Relaxed structures: AlB5N5P

In AlB5N5P, every Al atom was replaced by Ga or In. Each began in the structure of AlB5N5P, and the atoms and the lattice relaxed within its symmetry.

AlB5N5P (P3m1), unstable to distortion according to a learned potential, relaxed in r2SCAN+D3(BJ) (VASP):
{"group": "P3m1", "cell": {"a": 2.652, "c": 20.045}, "sites": [["Al", "1a", 0, 0, 0.0882], ["B", "1a", 0, 0, 0.265], ["B", "1a", 0, 0, 0.3619], ["B", "1a", 0, 0, 0.5831], ["B", "1a", 0, 0, 0.7485], ["B", "1a", 0, 0, 0.9139], ["N", "1b", "1/3", "2/3", 0.2579], ["N", "1b", "1/3", "2/3", 0.5839], ["N", "1b", "1/3", "2/3", 0.9143], ["N", "1c", "2/3", "1/3", 0.119], ["N", "1c", "2/3", "1/3", 0.7491], ["P", "1c", "2/3", "1/3", 0.4152]]}

AlB5N5P (P3m1), unstable to distortion according to a learned potential, relaxed in PBE+D3(BJ) (VASP):
{"group": "P3m1", "cell": {"a": 2.648, "c": 19.91}, "sites": [["Al", "1a", 0, 0, 0.085], ["B", "1a", 0, 0, 0.2641], ["B", "1a", 0, 0, 0.3591], ["B", "1a", 0, 0, 0.5829], ["B", "1a", 0, 0, 0.7497], ["B", "1a", 0, 0, 0.9175], ["N", "1b", "1/3", "2/3", 0.2563], ["N", "1b", "1/3", "2/3", 0.5837], ["N", "1b", "1/3", "2/3", 0.9176], ["N", "1c", "2/3", "1/3", 0.1188], ["N", "1c", "2/3", "1/3", 0.7503], ["P", "1c", "2/3", "1/3", 0.415]]}

GaB5N5P (P3m1), unstable to distortion according to a learned potential, relaxed in r2SCAN+D3(BJ) (VASP):
{"group": "P3m1", "cell": {"a": 2.596, "c": 20.727}, "sites": [["B", "1a", 0, 0, 0.2714], ["B", "1a", 0, 0, 0.3613], ["B", "1a", 0, 0, 0.5831], ["B", "1a", 0, 0, 0.7434], ["B", "1a", 0, 0, 0.9041], ["Ga", "1a", 0, 0, 0.0851], ["N", "1b", "1/3", "2/3", 0.2631], ["N", "1b", "1/3", "2/3", 0.5834], ["N", "1b", "1/3", "2/3", 0.9041], ["N", "1c", "2/3", "1/3", 0.1391], ["N", "1c", "2/3", "1/3", 0.7436], ["P", "1c", "2/3", "1/3", 0.4183]]}

GaB5N5P (P3m1), unstable to distortion according to a learned potential, relaxed in PBE+D3(BJ) (VASP):
{"group": "P3m1", "cell": {"a": 2.59, "c": 20.642}, "sites": [["B", "1a", 0, 0, 0.2716], ["B", "1a", 0, 0, 0.3595], ["B", "1a", 0, 0, 0.582], ["B", "1a", 0, 0, 0.7438], ["B", "1a", 0, 0, 0.9059], ["Ga", "1a", 0, 0, 0.0828], ["N", "1b", "1/3", "2/3", 0.2623], ["N", "1b", "1/3", "2/3", 0.5822], ["N", "1b", "1/3", "2/3", 0.9058], ["N", "1c", "2/3", "1/3", 0.141], ["N", "1c", "2/3", "1/3", 0.7439], ["P", "1c", "2/3", "1/3", 0.4193]]}

InB5N5P (P3m1), unstable to distortion according to a learned potential, relaxed in r2SCAN+D3(BJ) (VASP):
{"group": "P3m1", "cell": {"a": 2.606, "c": 21.299}, "sites": [["B", "1a", 0, 0, 0.28], ["B", "1a", 0, 0, 0.37], ["B", "1a", 0, 0, 0.5817], ["B", "1a", 0, 0, 0.7377], ["B", "1a", 0, 0, 0.8937], ["In", "1a", 0, 0, 0.0727], ["N", "1b", "1/3", "2/3", 0.2738], ["N", "1b", "1/3", "2/3", 0.582], ["N", "1b", "1/3", "2/3", 0.8938], ["N", "1c", "2/3", "1/3", 0.1543], ["N", "1c", "2/3", "1/3", 0.7379], ["P", "1c", "2/3", "1/3", 0.4223]]}

InB5N5P (P3m1), unstable to distortion according to a learned potential, relaxed in PBE+D3(BJ) (VASP):
{"group": "P3m1", "cell": {"a": 2.605, "c": 21.233}, "sites": [["B", "1a", 0, 0, 0.2807], ["B", "1a", 0, 0, 0.3683], ["B", "1a", 0, 0, 0.5805], ["B", "1a", 0, 0, 0.7381], ["B", "1a", 0, 0, 0.8959], ["In", "1a", 0, 0, 0.0698], ["N", "1b", "1/3", "2/3", 0.2734], ["N", "1b", "1/3", "2/3", 0.5809], ["N", "1b", "1/3", "2/3", 0.8959], ["N", "1c", "2/3", "1/3", 0.1548], ["N", "1c", "2/3", "1/3", 0.7383], ["P", "1c", "2/3", "1/3", 0.4233]]}
